Relaxed structures: Zn5S4Se

In Zn5S4Se, every Zn atom was replaced by Mg or Cd. Each began in the structure of Zn5S4Se, and the atoms and the lattice relaxed within its symmetry.

Zn5S4Se (R3m), relaxed in PBEsol+U (VASP):
{"group": "R3m", "cell": {"a": 3.798, "c": 46.542}, "sites": [["S", "3a", 0, 0, 0.0495], ["S", "3a", 0, 0, 0.2518], ["S", "3a", 0, 0, 0.4483], ["S", "3a", 0, 0, 0.6507], ["Se", "3a", 0, 0, 0.8496], ["Zn", "3a", 0, 0, 0.2026], ["Zn", "3a", 0, 0, 0.3988], ["Zn", "3a", 0, 0, 0.6012], ["Zn", "3a", 0, 0, 0.7976], ["Zn", "3a", 0, 0, 0]]}

Zn5S4Se (R3m), relaxed in PBEsol+D3(BJ) (SIESTA):
{"group": "R3m", "cell": {"a": 3.825, "c": 46.828}, "sites": [["S", "3a", 0, 0, 0.0495], ["S", "3a", 0, 0, 0.252], ["S", "3a", 0, 0, 0.4483], ["S", "3a", 0, 0, 0.6508], ["Se", "3a", 0, 0, 0.8494], ["Zn", "3a", 0, 0, 0.2027], ["Zn", "3a", 0, 0, 0.3987], ["Zn", "3a", 0, 0, 0.6012], ["Zn", "3a", 0, 0, 0.7974], ["Zn", "3a", 0, 0, 0]]}

Cd5S4Se (R3m), relaxed in PBEsol+U (VASP):
{"group": "R3m", "cell": {"a": 4.161, "c": 51.017}, "sites": [["Cd", "3a", 0, 0, 0], ["Cd", "3a", 0, 0, 0.2022], ["Cd", "3a", 0, 0, 0.3989], ["Cd", "3a", 0, 0, 0.6011], ["Cd", "3a", 0, 0, 0.7976], ["S", "3a", 0, 0, 0.3493], ["S", "3a", 0, 0, 0.5515], ["S", "3a", 0, 0, 0.7482], ["S", "3a", 0, 0, 0.9504], ["Se", "3a", 0, 0, 0.1506]]}

Cd5S4Se (R3m), relaxed in PBEsol+D3(BJ) (SIESTA):
{"group": "R3m", "cell": {"a": 4.136, "c": 50.714}, "sites": [["Cd", "3a", 0, 0, 0.2026], ["Cd", "3a", 0, 0, 0.3988], ["Cd", "3a", 0, 0, 0.6012], ["Cd", "3a", 0, 0, 0.7975], ["Cd", "3a", 0, 0, 0], ["S", "3a", 0, 0, 0.0495], ["S", "3a", 0, 0, 0.252], ["S", "3a", 0, 0, 0.4484], ["S", "3a", 0, 0, 0.6508], ["Se", "3a", 0, 0, 0.8493]]}
